Crystal record: InGa2Y2ScN6 (Amm2)

InGa2Y2ScN6 was built from InGa2Al3N6 (Amm2; itself made from AlN by substitution) by replacing Al by Sc, then replacing 66.7% of the Sc by Y in an ordered pattern.

VASP relaxed the cell in r2SCAN, with PBE PAW potentials (N, Sc_sv, Ga_d, Y_sv, In_d), a 520 eV cutoff, Gaussian smearing of 0.02 eV. That geometry also served for the hybrid HSE06 (VASP). A copy was also relaxed with PBEsol (VASP).

Computing times, on virtual CPUs of a shared Intel Xeon server
Method | k-points | One run
r2SCAN (VASP) | 8×6×8 | 3.7 min on 6 CPUs
PBEsol (VASP) | 8×6×8 | 2.8 min on 4 CPUs
HSE06 (VASP) | 4×4×4 | 33 min on 16 CPUs
One run is the wall time to compute the 12-atom cell from scratch, at fixed geometry with those k-points, plus any analysis of its bands, orbitals and charges, which differs between methods.

A machine-learned potential finds that this structure, once disturbed, distorts and gains at least 28 meV per atom.

Property | Method and value
Band gap (eV) | r2SCAN gives 0.00, HSE06 gives 0.53, PBEsol gives 0.00
Formation energy (eV/atom) | r2SCAN gives −0.994, PBEsol gives −0.902
Volume per atom (Å³) | r2SCAN gives 14.21, PBEsol gives 14.00

It has no band gap in r2SCAN.

At 0 K, the machine-learned potential PET-OMat-S finds it unstable, with imaginary vibration at the zone centre (down to 226i cm⁻¹).

data_InGa2Y2ScN6
_symmetry_space_group_name_H-M 'Amm2'
_symmetry_Int_Tables_number 38
_cell_length_a 4.703
_cell_length_b 3.711
_cell_length_c 19.537
_cell_angle_alpha 90
_cell_angle_beta 90
_cell_angle_gamma 90
loop_
_atom_site_label
_atom_site_fract_x
_atom_site_fract_y
_atom_site_fract_z
N1 0 0 0.4437
N2 0.5 0 0.8975
N3 0 0 0.7897
N4 0.5 0 0.2213
N5 0 0 0.0999
N6 0.5 0 0.5478
Sc1 0.5 0 0.4446
Y1 0.5 0 0.7847
Y2 0.5 0 0.1058
Ga1 0 0 0.8951
Ga2 0 0 0.5475
In1 0 0 0.2224